Relaxed structures: MgO

Films of MgO with (10-10) faces were cut to different thicknesses. Each has the bulk's composition, and bare surfaces. The in-plane lattice was held at the bulk's, and all atoms relaxed.

The (10-10) surface of MgO (P63mc), 5.7 Å film, relaxed in PBEsol (Quantum ESPRESSO):
8
Lattice="3.3035 0 0 0 5.0211 0 0 0 16.8113" pbc="T T F"
O 1.652 3.106 6.57
Mg 1.652 4.983 6.751
Mg 0 2.562 7.363
O 0 0.593 7.468
O 0 3.103 9.343
Mg 0 0.052 9.448
Mg 1.652 2.473 10.06
O 1.652 0.596 10.241

The (10-10) surface of MgO (P63mc), 8.6 Å film, relaxed in PBEsol (Quantum ESPRESSO):
12
Lattice="3.3035 0 0 0 5.0211 0 0 0 19.6697" pbc="T T F"
O 1.652 3.097 6.569
Mg 1.652 4.978 6.719
Mg 0 2.567 7.404
O 0 0.581 7.469
Mg 0 0.048 9.406
O 0 3.084 9.358
O 1.652 0.573 10.312
Mg 1.652 2.558 10.264
O 1.652 3.092 12.201
Mg 1.652 0.057 12.266
Mg 0 2.467 12.951
O 0 0.587 13.1

The (10-10) surface of MgO (P63mc), 11.4 Å film, relaxed in PBEsol (Quantum ESPRESSO):
16
Lattice="3.3035 0 0 0 5.0211 0 0 0 22.5281" pbc="T T F"
O 1.652 3.094 6.57
Mg 1.652 4.975 6.713
Mg 0 2.566 7.41
O 0 0.578 7.466
Mg 0 0.042 9.396
O 0 3.079 9.361
O 1.652 0.569 10.318
Mg 1.652 2.563 10.294
Mg 1.652 0.053 12.234
O 1.652 3.079 12.21
Mg 0 2.553 13.132
O 0 0.569 13.167
Mg 0 0.056 15.119
O 0 3.089 15.062
Mg 1.652 2.464 15.815
O 1.652 0.584 15.959
